Relaxed structures: Ba2HoTaO6

Films of Ba2HoTaO6 with (100) faces were cut to different thicknesses. Each has the bulk's composition, and bare surfaces. The in-plane lattice was held at the bulk's, and all atoms relaxed.

Ba2HoTaO6 (I4/m), spin-polarized, relaxed in PBEsol:
{"group": "I4/m", "cell": {"a": 5.912, "c": 8.439}, "sites": [["Ba", "4d", 0, 0.5, 0.25], ["Ho", "2a", 0, 0, 0], ["O", "4e", 0, 0, 0.2636], ["O", "8h", 0.2024, 0.7303, 0.5], ["Ta", "2b", 0, 0, 0.5]]}

The (100) surface of Ba2HoTaO6 (I4/m), 5.9 Å film, spin-polarized, relaxed in PBEsol:
20
Lattice="8.4386 0 0 0 5.9124 0 0 0 18.6768" pbc="T T F"
O 4.219 1.23 6.91
O 0 4.233 6.888
Ba 2.135 5.82 7.428
Ba 6.304 5.82 7.428
O 0 1.104 8.301
Ho 4.219 2.702 8.337
Ta 0 3.067 8.314
O 1.982 2.943 8.444
O 6.456 2.943 8.444
O 4.219 4.879 8.694
O 0 3.989 9.982
O 2.237 0.013 10.233
O 6.202 0.013 10.233
Ho 0 0.254 10.339
O 4.219 1.852 10.376
Ta 4.219 5.802 10.363
Ba 2.085 3.049 11.249
Ba 6.354 3.049 11.249
O 0 1.727 11.766
O 4.219 4.635 11.789
